Relaxed structures: GdTaO4

In GdTaO4, one Ta atom in 4 was replaced by V, Nb or Ru. All runs used one cell of 24 atoms, in which the atoms and the lattice relaxed.

GdTaO4 (C2/c), spin-polarized, relaxed in CAM-B3LYP:
{"group": "C2/c", "cell": {"a": 7.068, "b": 11.128, "c": 5.094, "beta": 130.21}, "sites": [["Gd", "4e", 0, 0.1323, 0.25], ["O", "8f", 0.1533, 0.2931, 0.6602], ["O", "8f", 0.2378, 0.4683, 0.2076], ["Ta", "4e", 0, 0.4003, 0.75]]}

V substituting for Ta in GdTaO4 (C2/c), 1 in 4, spin-polarized, relaxed in PBEsol:
24
Lattice="-0.2287 -5.5249 -3.8102 -0.2287 5.5249 -3.8102 7.0253 0 -0.0182" pbc="T T T"
O 4.237 -0.411 -6.822
V 2.234 1.206 -6.675
O 0.231 -0.411 -6.528
O 1.983 -2.282 -5.142
O 2.391 0.394 -5.077
O 5.507 3.202 -5.148
Gd 4.094 -1.431 -4.789
Ta 0.568 -1.121 -4.797
Gd 0.603 4.094 -4.75
O 5.771 0.335 -4.596
O 6.216 -2.323 -4.41
O 2.714 3.243 -4.397
O 3.777 -3.282 -3.153
O 0.349 2.316 -3.216
O 0.837 -0.33 -3.036
Gd 5.976 -4.119 -2.874
Ta 5.976 1.146 -2.874
Gd 2.463 1.464 -2.864
O 4.089 -0.33 -2.693
O 1.149 -3.282 -2.576
O 4.576 2.316 -2.513
O 6.18 0.335 -1.151
Ta 4.358 -1.121 -0.932
O 2.535 0.394 -0.652

V substituting for Ta in GdTaO4 (C2/c), 1 in 4, spin-polarized, relaxed in CAM-B3LYP:
24
Lattice="-0.2095 -5.6029 -3.7957 -0.2095 5.6029 -3.7957 7.1775 0 -0.0628" pbc="T T T"
O 4.441 -0.456 -6.876
V 2.325 1.305 -6.666
O 0.209 -0.456 -6.455
O 2.543 0.442 -5.153
O 5.666 3.242 -5.167
O 2.048 -2.284 -5.146
Gd 4.203 -1.436 -4.804
Ta 0.591 -1.2 -4.774
Gd 0.656 4.167 -4.732
O 5.881 0.342 -4.563
O 6.371 -2.36 -4.432
O 2.811 3.319 -4.39
O 3.876 -3.324 -3.176
O 0.38 2.328 -3.205
O 0.936 -0.353 -3.08
Gd 6.123 -4.203 -2.902
Ta 6.123 1.217 -2.902
Gd 2.534 1.477 -2.87
O 4.133 -0.353 -2.661
O 1.193 -3.324 -2.564
O 4.689 2.328 -2.536
O 6.366 0.342 -1.24
Ta 4.478 -1.2 -0.967
O 2.526 0.442 -0.588

V substituting for Ta in GdTaO4 (C2/c), 1 in 4, spin-polarized, relaxed in HSE06:
24
Lattice="-0.2204 -5.5822 -3.8034 -0.2204 5.5822 -3.8034 7.1165 0 -0.0391" pbc="T T T"
O 4.361 -0.444 -6.857
V 2.283 1.267 -6.671
O 0.205 -0.444 -6.485
O 5.595 3.24 -5.159
O 2.016 -2.28 -5.146
O 2.475 0.424 -5.13
Gd 4.158 -1.437 -4.8
Ta 0.577 -1.167 -4.785
Gd 0.629 4.145 -4.738
O 5.832 0.342 -4.573
O 6.308 -2.342 -4.418
O 2.771 3.302 -4.392
O 3.832 -3.321 -3.163
O 0.362 2.32 -3.212
O 0.893 -0.343 -3.065
Gd 6.062 -4.179 -2.887
Ta 6.062 1.186 -2.887
Gd 2.503 1.477 -2.867
O 4.114 -0.343 -2.669
O 1.175 -3.321 -2.571
O 4.645 2.32 -2.522
O 6.291 0.342 -1.201
Ta 4.43 -1.167 -0.95
O 2.531 0.424 -0.604

Nb substituting for Ta in GdTaO4 (C2/c), 1 in 4, spin-polarized, relaxed in PBEsol:
24
Lattice="-0.2302 -5.5088 -3.8622 -0.2302 5.5088 -3.8622 7.0051 0 -0.0148" pbc="T T T"
O 4.058 -0.347 -6.918
Nb 2.224 1.121 -6.764
O 0.39 -0.347 -6.611
O 1.969 -2.309 -5.175
O 5.469 3.202 -5.19
O 2.388 0.336 -4.995
Gd 4.094 -1.449 -4.845
Ta 0.588 -1.098 -4.835
Gd 0.584 4.06 -4.821
O 5.783 0.34 -4.688
O 6.215 -2.306 -4.492
O 2.709 3.2 -4.491
O 3.835 -3.206 -3.255
O 0.333 2.306 -3.245
O 0.762 -0.338 -3.049
Gd 5.957 -4.061 -2.91
Ta 5.957 1.101 -2.91
Gd 2.454 1.455 -2.902
O 4.146 -0.338 -2.755
O 4.576 2.306 -2.56
O 1.074 -3.206 -2.549
O 6.131 0.34 -1.131
Ta 4.32 -1.098 -0.97
O 2.521 0.336 -0.809

Nb substituting for Ta in GdTaO4 (C2/c), 1 in 4, spin-polarized, relaxed in CAM-B3LYP:
24
Lattice="-0.2372 -5.5663 -3.8803 -0.2372 5.5663 -3.8803 7.0829 0 -0.0068" pbc="T T T"
O 4.105 -0.363 -6.964
Nb 2.241 1.142 -6.793
O 0.377 -0.363 -6.622
O 1.975 -2.306 -5.199
O 5.514 3.261 -5.209
O 2.415 0.353 -5.037
Gd 4.134 -1.462 -4.864
Ta 0.588 -1.117 -4.856
Gd 0.585 4.104 -4.842
O 5.835 0.354 -4.684
O 6.288 -2.305 -4.504
O 2.745 3.26 -4.507
O 3.861 -3.267 -3.263
O 0.323 2.304 -3.26
O 0.774 -0.352 -3.081
Gd 6.02 -4.107 -2.916
Ta 6.02 1.12 -2.916
Gd 2.478 1.468 -2.913
O 4.182 -0.352 -2.744
O 1.096 -3.267 -2.562
O 4.634 2.304 -2.565
O 6.204 0.354 -1.148
Ta 4.368 -1.117 -0.969
O 2.542 0.353 -0.788

Nb substituting for Ta in GdTaO4 (C2/c), 1 in 4, spin-polarized, relaxed in HSE06:
24
Lattice="-0.2374 -5.5517 -3.8749 -0.2374 5.5517 -3.8749 7.0507 0 -0.0044" pbc="T T T"
O 4.083 -0.359 -6.947
Nb 2.229 1.133 -6.783
O 0.374 -0.359 -6.618
O 1.966 -2.303 -5.192
O 5.489 3.249 -5.2
O 2.399 0.349 -5.025
Gd 4.114 -1.46 -4.856
Ta 0.584 -1.107 -4.849
Gd 0.58 4.091 -4.834
O 5.809 0.35 -4.681
O 6.256 -2.302 -4.495
O 2.729 3.248 -4.499
O 3.844 -3.255 -3.258
O 0.322 2.302 -3.257
O 0.767 -0.348 -3.071
Gd 5.991 -4.094 -2.91
Ta 5.991 1.11 -2.91
Gd 2.466 1.467 -2.908
O 4.164 -0.348 -2.744
O 1.088 -3.255 -2.557
O 4.61 2.302 -2.559
O 6.173 0.35 -1.139
Ta 4.348 -1.107 -0.966
O 2.533 0.349 -0.791

Ru substituting for Ta in GdTaO4 (C2/c), 1 in 4, spin-polarized, relaxed in PBEsol:
24
Lattice="-0.2528 -5.483 -3.9146 -0.2528 5.483 -3.9146 6.9093 0 0.0323" pbc="T T T"
O 3.866 -0.352 -6.957
Ru 2.149 0.951 -6.838
O 0.431 -0.352 -6.72
O 5.359 3.198 -5.257
O 1.903 -2.264 -5.248
O 2.277 0.398 -4.966
Gd 3.984 -1.462 -4.858
Ta 0.55 -1.046 -4.878
Gd 0.566 4.021 -4.904
O 5.71 0.347 -4.731
O 6.1 -2.285 -4.473
O 2.647 3.219 -4.514
O 3.708 -3.262 -3.257
O 0.29 2.311 -3.292
O 0.702 -0.344 -3.056
Gd 5.856 -4.039 -2.908
Ta 5.856 1.066 -2.908
Gd 2.401 1.49 -2.924
O 4.101 -0.344 -2.792
O 1.094 -3.262 -2.591
O 4.513 2.311 -2.556
O 6.002 0.347 -1.084
Ta 4.253 -1.046 -0.969
O 2.526 0.398 -0.881

Ru substituting for Ta in GdTaO4 (C2/c), 1 in 4, spin-polarized, relaxed in CAM-B3LYP:
24
Lattice="-0.2617 -5.5399 -3.9278 -0.2617 5.5399 -3.9278 6.9817 0 0.0434" pbc="T T T"
O 3.896 -0.36 -6.988
Ru 2.16 0.974 -6.857
O 0.425 -0.36 -6.727
O 1.906 -2.261 -5.257
O 5.4 3.257 -5.259
O 2.292 0.407 -4.995
Gd 4.019 -1.471 -4.875
Ta 0.548 -1.061 -4.894
Gd 0.563 4.069 -4.912
O 5.766 0.36 -4.725
O 6.164 -2.283 -4.484
O 2.676 3.279 -4.53
O 0.28 2.307 -3.3
O 3.725 -3.329 -3.248
O 0.699 -0.359 -3.077
Gd 5.913 -4.081 -2.908
Ta 5.913 1.083 -2.908
Gd 2.422 1.504 -2.93
O 4.144 -0.359 -2.782
O 1.119 -3.329 -2.611
O 4.564 2.307 -2.559
O 6.06 0.36 -1.091
Ta 4.296 -1.061 -0.965
O 2.552 0.407 -0.864

Ru substituting for Ta in GdTaO4 (C2/c), 1 in 4, spin-polarized, relaxed in HSE06:
24
Lattice="-0.2618 -5.5254 -3.9233 -0.2618 5.5254 -3.9233 6.9514 0 0.0455" pbc="T T T"
O 3.876 -0.359 -6.975
Ru 2.149 0.962 -6.849
O 0.421 -0.359 -6.723
O 1.898 -2.258 -5.253
O 5.376 3.245 -5.254
O 2.281 0.406 -4.986
Gd 3.999 -1.471 -4.866
Ta 0.544 -1.052 -4.889
Gd 0.56 4.054 -4.908
O 5.738 0.357 -4.72
O 6.135 -2.28 -4.475
O 2.661 3.267 -4.521
O 0.279 2.305 -3.298
O 3.712 -3.317 -3.245
O 0.698 -0.354 -3.071
Gd 5.886 -4.068 -2.903
Ta 5.886 1.074 -2.903
Gd 2.41 1.502 -2.925
O 4.123 -0.354 -2.78
O 1.109 -3.317 -2.606
O 4.542 2.305 -2.553
O 6.034 0.357 -1.085
Ta 4.277 -1.052 -0.962
O 2.54 0.406 -0.865
